Trigonal Li4CS6O from first principles

The starting structure is that of Li2PS3 (P6_3cm), with P replaced by equal parts of C and O in one ordered arrangement.

How was it computed?
PBE: plane-wave DFT (VASP), gave the structure
MACE-MPA-0: machine-learned potential, relaxed for itself

Computing times, on virtual CPUs of a shared server
Method | k-points | One run
PBE (VASP) | 6×6×5 | 3.1 min on 1 CPU
rSCAN (VASP) | 6×6×5 | 5.2 min on 2 CPUs
MACE-MPA-0 | n/a | under 1 s on 1 CPU
One run is the wall time to compute the 12-atom cell from scratch, at fixed geometry with those k-points, plus any analysis of its bands, orbitals and charges, which differs between methods.

A machine-learned potential finds that this structure, once disturbed, distorts and gains at least 133 meV per atom. The formation energy's elemental references include diamond-cubic C and the S8 molecule.

Where are the atoms?
The crystal is trigonal (P31m). Its primitive cell in extended XYZ format, in Å:
12
Lattice="5.6681 0 0 -2.8341 4.9087 0 0 0 6.8093" pbc="T T T"
Li 2.834 1.636 6.803
Li 0 3.273 6.803
Li 0 3.273 3.29
Li 2.834 1.636 3.29
C 0 0 1.632
O 0 0 4.81
S -1.979 3.427 1.631
S 3.957 0 1.631
S 0.855 1.482 1.631
S -0.918 1.59 5.026
S 1.836 0 5.026
S 1.916 3.319 5.026

Li has 6 S at 2.57 to 2.61 Å; C has 3 S at 1.71 Å.

What is known of its stability?
At 0 K, MACE-MPA-0 finds no imaginary vibration in a supercell of 48 atoms.

What does the calculation predict?
Method | Formation energy (eV/atom) | Volume per atom (Å³) | Bulk modulus (GPa)
PBE | −0.454 | 15.79 | n/a
MACE-MPA-0 | −0.471 | 16.75 | 40

It has no band gap in PBE.